Relaxed structures: Mg2CoWO6

In Mg2CoWO6, one Mg atom in 8 (site 1 of 2) was replaced by Li, Ni or Ag. All runs used one cell of 40 atoms, in which the atoms and the lattice relaxed.

Mg2CoWO6 (R3), spin-polarized, relaxed in r2SCAN:
{"group": "R3", "cell": {"a": 5.127, "c": 13.86}, "sites": [["Co", "3a", 0, 0, 0.785], ["Mg", "3a", 0, 0, 0.001], ["Mg", "3a", 0, 0, 0.4997], ["O", "9b", 0.0065, 0.2956, 0.3901], ["O", "9b", 0.0302, 0.6968, 0.8969], ["W", "3a", 0, 0, 0.2957]]}

Mg2CoWO6 (R3), spin-polarized, relaxed in PBEsol:
{"group": "R3", "cell": {"a": 5.11, "c": 13.798}, "sites": [["Co", "3a", 0, 0, 0.7878], ["Mg", "3a", 0, 0, 0.0018], ["Mg", "3a", 0, 0, 0.5007], ["O", "9b", 0.0027, 0.6348, 0.5621], ["O", "9b", 0.0142, 0.3017, 0.3899], ["W", "3a", 0, 0, 0.296]]}

Mg2CoWO6 (R3), spin-polarized, relaxed in r2SCAN+rVV10:
{"group": "R3", "cell": {"a": 5.113, "c": 13.804}, "sites": [["Co", "3a", 0, 0, 0.7856], ["Mg", "3a", 0, 0, 0.001], ["Mg", "3a", 0, 0, 0.4999], ["O", "9b", 0.001, 0.6371, 0.5632], ["O", "9b", 0.0065, 0.2961, 0.3902], ["W", "3a", 0, 0, 0.2956]]}

Mg2CoWO6 (R3), spin-polarized, relaxed in r2SCAN0:
{"group": "R3", "cell": {"a": 5.109, "c": 13.802}, "sites": [["Co", "3a", 0, 0, 0.7844], ["Mg", "3a", 0, 0, 0.0015], ["Mg", "3a", 0, 0, 0.4993], ["O", "9b", 0.0028, 0.2914, 0.3898], ["O", "9b", 0.031, 0.6956, 0.8975], ["W", "3a", 0, 0, 0.2954]]}

Li substituting for Mg (site 1 of 2) in Mg2CoWO6 (R3), 1 in 8, spin-polarized, relaxed in r2SCAN:
{"group": "R3", "cell": {"a": 10.211, "c": 13.821}, "sites": [["Co", "3a", 0, 0, 0.7844], ["Co", "9b", 0.1673, 0.8325, 0.1205], ["Li", "3a", 0, 0, 0.0128], ["Mg", "3a", 0, 0, 0.5041], ["Mg", "9b", 0.1653, 0.8317, 0.8318], ["Mg", "9b", 0.1678, 0.3373, 0.335], ["O", "9b", 0.001, 0.1841, 0.5643], ["O", "9b", 0.0146, 0.1663, 0.2299], ["O", "9b", 0.0169, 0.6681, 0.2296], ["O", "9b", 0.0228, 0.8407, 0.7242], ["O", "9b", 0.0239, 0.3414, 0.7228], ["O", "9b", 0.1487, 0.1455, 0.3908], ["O", "9b", 0.1574, 0.6829, 0.7224], ["O", "9b", 0.1675, 0.0151, 0.8912], ["W", "3a", 0, 0, 0.2964], ["W", "9b", 0.1715, 0.3432, 0.6281]]}

Li substituting for Mg (site 1 of 2) in Mg2CoWO6 (R3), 1 in 8, spin-polarized, relaxed in PBEsol:
{"group": "R3", "cell": {"a": 10.186, "c": 13.763}, "sites": [["Co", "3a", 0, 0, 0.7874], ["Co", "9b", 0.1666, 0.8328, 0.1228], ["Li", "3a", 0, 0, 0.0114], ["Mg", "3a", 0, 0, 0.5052], ["Mg", "9b", 0.1657, 0.8321, 0.833], ["Mg", "9b", 0.1678, 0.3371, 0.336], ["O", "9b", 0.0169, 0.1676, 0.2288], ["O", "9b", 0.0189, 0.6694, 0.2282], ["O", "9b", 0.0242, 0.8433, 0.7236], ["O", "9b", 0.0243, 0.3448, 0.7227], ["O", "9b", 0.1487, 0.4819, 0.2299], ["O", "9b", 0.1515, 0.1447, 0.3907], ["O", "9b", 0.1549, 0.6801, 0.722], ["O", "9b", 0.1664, 0.0165, 0.8899], ["W", "3a", 0, 0, 0.297], ["W", "9b", 0.1711, 0.8284, 0.6285]]}

Li substituting for Mg (site 1 of 2) in Mg2CoWO6 (R3), 1 in 8, spin-polarized, relaxed in r2SCAN+rVV10:
{"group": "R3", "cell": {"a": 10.184, "c": 13.768}, "sites": [["Co", "3a", 0, 0, 0.7851], ["Co", "9b", 0.1672, 0.8326, 0.121], ["Li", "3a", 0, 0, 0.0118], ["Mg", "3a", 0, 0, 0.5043], ["Mg", "9b", 0.1653, 0.8316, 0.8322], ["Mg", "9b", 0.1679, 0.3373, 0.335], ["O", "9b", 0.0006, 0.1839, 0.564], ["O", "9b", 0.0148, 0.1668, 0.2297], ["O", "9b", 0.0171, 0.6686, 0.2294], ["O", "9b", 0.0226, 0.8405, 0.7242], ["O", "9b", 0.0236, 0.3413, 0.7228], ["O", "9b", 0.1489, 0.1458, 0.3909], ["O", "9b", 0.1579, 0.6826, 0.7224], ["O", "9b", 0.1668, 0.0148, 0.8909], ["W", "3a", 0, 0, 0.2965], ["W", "9b", 0.1715, 0.3433, 0.6281]]}

Ni substituting for Mg (site 1 of 2) in Mg2CoWO6 (R3), 1 in 8, spin-polarized, relaxed in r2SCAN:
{"group": "R3", "cell": {"a": 10.233, "c": 13.879}, "sites": [["Co", "3a", 0, 0, 0.786], ["Co", "9b", 0.0008, 0.5004, 0.7856], ["Mg", "3a", 0, 0, 0.4999], ["Mg", "9b", 0.1666, 0.8331, 0.3345], ["Mg", "9b", 0.1672, 0.8319, 0.833], ["Ni", "3a", 0, 0, 0.9949], ["O", "9b", 0.0005, 0.1818, 0.5642], ["O", "9b", 0.0005, 0.6817, 0.5637], ["O", "9b", 0.0158, 0.1673, 0.2307], ["O", "9b", 0.0226, 0.3372, 0.7234], ["O", "9b", 0.0226, 0.8358, 0.7237], ["O", "9b", 0.1482, 0.1446, 0.3905], ["O", "9b", 0.1641, 0.6836, 0.7233], ["O", "9b", 0.167, 0.0133, 0.8956], ["W", "3a", 0, 0, 0.2961], ["W", "9b", 0.1668, 0.3345, 0.6294]]}

Ni substituting for Mg (site 1 of 2) in Mg2CoWO6 (R3), 1 in 8, spin-polarized, relaxed in PBEsol:
{"group": "R3", "cell": {"a": 10.18, "c": 13.828}, "sites": [["Co", "3a", 0, 0, 0.7902], ["Co", "9b", 0.0033, 0.5028, 0.7892], ["Mg", "3a", 0, 0, 0.5014], ["Mg", "9b", 0.1664, 0.8328, 0.3354], ["Mg", "9b", 0.1675, 0.8315, 0.8337], ["Ni", "3a", 0, 0, 0.9938], ["O", "9b", 0.0157, 0.6667, 0.2293], ["O", "9b", 0.0184, 0.1689, 0.2294], ["O", "9b", 0.0238, 0.8391, 0.7233], ["O", "9b", 0.0243, 0.3422, 0.7229], ["O", "9b", 0.1505, 0.4826, 0.2294], ["O", "9b", 0.1516, 0.1438, 0.3907], ["O", "9b", 0.1608, 0.678, 0.7231], ["O", "9b", 0.1654, 0.0137, 0.8928], ["W", "3a", 0, 0, 0.2973], ["W", "9b", 0.1665, 0.3355, 0.6297]]}

Ni substituting for Mg (site 1 of 2) in Mg2CoWO6 (R3), 1 in 8, spin-polarized, relaxed in r2SCAN+rVV10:
{"group": "R3", "cell": {"a": 10.206, "c": 13.824}, "sites": [["Co", "3a", 0, 0, 0.7865], ["Co", "9b", 0.0008, 0.5005, 0.7863], ["Mg", "3a", 0, 0, 0.5002], ["Mg", "9b", 0.1666, 0.8331, 0.3345], ["Mg", "9b", 0.1672, 0.8319, 0.8332], ["Ni", "3a", 0, 0, 0.9949], ["O", "9b", 0, 0.6814, 0.5634], ["O", "9b", 0.016, 0.1678, 0.2304], ["O", "9b", 0.0224, 0.8357, 0.7238], ["O", "9b", 0.0224, 0.3373, 0.7235], ["O", "9b", 0.1484, 0.1449, 0.3905], ["O", "9b", 0.1518, 0.4851, 0.2305], ["O", "9b", 0.164, 0.6833, 0.7234], ["O", "9b", 0.1666, 0.013, 0.8951], ["W", "3a", 0, 0, 0.296], ["W", "9b", 0.1669, 0.3346, 0.6293]]}

Ni substituting for Mg (site 1 of 2) in Mg2CoWO6 (R3), 1 in 8, spin-polarized, relaxed in r2SCAN0:
{"group": "R3", "cell": {"a": 10.208, "c": 13.813}, "sites": [["Co", "3a", 0, 0, 0.785], ["Co", "9b", 0.0005, 0.5002, 0.7846], ["Mg", "3a", 0, 0, 0.4993], ["Mg", "9b", 0.0001, 0.5002, 0.0016], ["Mg", "9b", 0.1672, 0.8323, 0.8327], ["Ni", "3a", 0, 0, 0.9963], ["O", "9b", 0.0012, 0.182, 0.5646], ["O", "9b", 0.0015, 0.6823, 0.5643], ["O", "9b", 0.0152, 0.1661, 0.2312], ["O", "9b", 0.0225, 0.335, 0.7232], ["O", "9b", 0.0227, 0.8343, 0.7234], ["O", "9b", 0.1459, 0.1443, 0.39], ["O", "9b", 0.1656, 0.6868, 0.7233], ["O", "9b", 0.1684, 0.0142, 0.8966], ["W", "3a", 0, 0, 0.2955], ["W", "9b", 0.1665, 0.3337, 0.6291]]}

Ni substituting for Mg (site 1 of 2) in Mg2CoWO6 (R3), 1 in 8, spin-polarized, relaxed in HSE06:
{"group": "R3", "cell": {"a": 10.259, "c": 13.913}, "sites": [["Co", "3a", 0, 0, 0.7836], ["Co", "9b", 0.0006, 0.5002, 0.7834], ["Mg", "3a", 0, 0, 0.4993], ["Mg", "9b", 0, 0.5001, 0.0018], ["Mg", "9b", 0.1673, 0.8323, 0.8325], ["Ni", "3a", 0, 0, 0.9959], ["O", "9b", 0.002, 0.1825, 0.565], ["O", "9b", 0.0022, 0.6824, 0.5646], ["O", "9b", 0.0149, 0.1656, 0.2316], ["O", "9b", 0.0229, 0.3356, 0.7233], ["O", "9b", 0.023, 0.8346, 0.7234], ["O", "9b", 0.1462, 0.144, 0.3902], ["O", "9b", 0.1654, 0.6863, 0.7232], ["O", "9b", 0.1689, 0.0143, 0.8968], ["W", "3a", 0, 0, 0.2958], ["W", "9b", 0.1667, 0.3341, 0.6291]]}

Ag substituting for Mg (site 1 of 2) in Mg2CoWO6 (R3), 1 in 8, spin-polarized, relaxed in r2SCAN:
{"group": "R3", "cell": {"a": 10.332, "c": 13.83}, "sites": [["Ag", "3a", 0, 0, 0.0583], ["Co", "3a", 0, 0, 0.7858], ["Co", "9b", 0.1707, 0.3431, 0.1191], ["Mg", "3a", 0, 0, 0.5022], ["Mg", "9b", 0.0057, 0.5069, 0.4989], ["Mg", "9b", 0.1681, 0.3382, 0.3353], ["O", "9b", 0.0022, 0.8563, 0.3897], ["O", "9b", 0.0096, 0.164, 0.2296], ["O", "9b", 0.0215, 0.8458, 0.722], ["O", "9b", 0.0217, 0.669, 0.2281], ["O", "9b", 0.0276, 0.3431, 0.7213], ["O", "9b", 0.1333, 0.681, 0.7226], ["O", "9b", 0.1518, 0.4847, 0.2291], ["O", "9b", 0.1757, 0.0222, 0.8878], ["W", "3a", 0, 0, 0.2946], ["W", "9b", 0.1678, 0.3368, 0.6261]]}

Ag substituting for Mg (site 1 of 2) in Mg2CoWO6 (R3), 1 in 8, spin-polarized, relaxed in PBEsol:
{"group": "R3", "cell": {"a": 10.288, "c": 13.775}, "sites": [["Ag", "3a", 0, 0, 0.0609], ["Co", "3a", 0, 0, 0.7887], ["Co", "9b", 0.1696, 0.3418, 0.1218], ["Mg", "3a", 0, 0, 0.5028], ["Mg", "9b", 0.0055, 0.5067, 0.4999], ["Mg", "9b", 0.1679, 0.3378, 0.3359], ["O", "9b", 0.0113, 0.1659, 0.229], ["O", "9b", 0.0233, 0.848, 0.7212], ["O", "9b", 0.0236, 0.6707, 0.2267], ["O", "9b", 0.0281, 0.3466, 0.7213], ["O", "9b", 0.1313, 0.677, 0.7218], ["O", "9b", 0.1464, 0.145, 0.3895], ["O", "9b", 0.1508, 0.4827, 0.2277], ["O", "9b", 0.1741, 0.0237, 0.8859], ["W", "3a", 0, 0, 0.295], ["W", "9b", 0.1682, 0.3372, 0.6265]]}

Ag substituting for Mg (site 1 of 2) in Mg2CoWO6 (R3), 1 in 8, spin-polarized, relaxed in r2SCAN+rVV10:
{"group": "R3", "cell": {"a": 10.304, "c": 13.771}, "sites": [["Ag", "3a", 0, 0, 0.0587], ["Co", "3a", 0, 0, 0.787], ["Co", "9b", 0.1703, 0.343, 0.1198], ["Mg", "3a", 0, 0, 0.5025], ["Mg", "9b", 0.0058, 0.5071, 0.4992], ["Mg", "9b", 0.168, 0.3382, 0.3354], ["O", "9b", 0.0022, 0.8562, 0.3896], ["O", "9b", 0.0099, 0.1647, 0.2292], ["O", "9b", 0.0213, 0.8457, 0.722], ["O", "9b", 0.0221, 0.6696, 0.2277], ["O", "9b", 0.0275, 0.343, 0.7214], ["O", "9b", 0.1329, 0.6803, 0.7224], ["O", "9b", 0.1519, 0.4846, 0.2287], ["O", "9b", 0.1747, 0.0219, 0.8876], ["W", "3a", 0, 0, 0.2945], ["W", "9b", 0.1681, 0.337, 0.6261]]}
